RuIrGeV (P4mm)

RuIrGeV was modelled from RuIrGeSi (P4mm; itself made from RuSi by substitution) by replacing Si by V.

Method
The geometry is from r2SCAN (our DFT code, 500 eV cutoff) under symmetry constraints. Values from PBEsol (our DFT code) follow a separate relaxation.

Computing times, on virtual CPUs of a shared Intel Xeon (Granite Rapids) server
Method | k-points | One run
r2SCAN (our DFT code) | 14×14×6 | 3 min on 1 CPU
r2SCAN (VASP) | 14×14×6 | not given
PBEsol (our DFT code) | 14×14×6 | 74 s on 1 CPU
r2SCAN+SOC (our DFT code) | 14×14×6 | 2.2 min on 6 CPUs
One run is the wall time to compute the 4-atom cell from scratch, at fixed geometry with those k-points, plus any analysis of its bands, orbitals and charges, which differs between methods.

The plasma energy is the unscreened one, from the bands' slopes on the Fermi surface, which was sampled on a fine grid of its own, and not on the k-mesh. It is not the plasmon's energy, which is shifted by transitions between bands. Among metals that have been measured, Drude fits to optical data mostly come within 10% of such values for simple and noble metals. They are up to about 40% lower for transition metals and their compounds, and lower still for strongly correlated ones. The mean over directions is a root mean square. Spin-orbit coupling can matter with Ir: in tests on metals with 5d elements, it lowered the plasma energy by 5% typically and 17% at most. The product ρλ of resistivity and mean free path follows from the Fermi surface alone, which was sampled on a fine grid of its own, and not on the k-mesh. It assumes one mean free path λ for all electrons, and gives neither ρ nor λ by itself. The smaller it is, the less resistivity a thin film's or wire's surfaces add. As a guide to real films it is rough: among metals that have been measured, fits to resistivity against thickness match it for some, and are larger for most, at times tenfold. The mean over directions is a harmonic one. Spin-orbit coupling can matter with Ir: in tests on W and Pt, it raised ρλ by 10 to 25%.

Structure
{"space_group": "P4mm (No. 99)", "abc_angstrom": [2.858, 2.858, 6.711], "angles": [90, 90, 90], "sites": [["V", "1b", 0.5, 0.5, 0.7435], ["Ge", "1b", 0.5, 0.5, 0.2593], ["Ru", "1a", 0, 0, 0.4881], ["Ir", "1a", 0, 0, 0.0091]]}

Properties
Method | Formation energy (eV/atom) | Volume per atom (Å³) | Drude plasma energy (mean over directions), in eV | Resistivity times mean free path, ρλ (mean over directions), in 10⁻¹⁶ Ω m²
r2SCAN | −0.242 | 13.71 | 5.89 | 7.7
PBEsol | −0.259 | 13.56 | 5.89 | 7.4

It has no band gap in r2SCAN.

Stability
At 0 K, PBEsol finds an imaginary vibration in a supercell of 72 atoms, which may only come from too few k-points.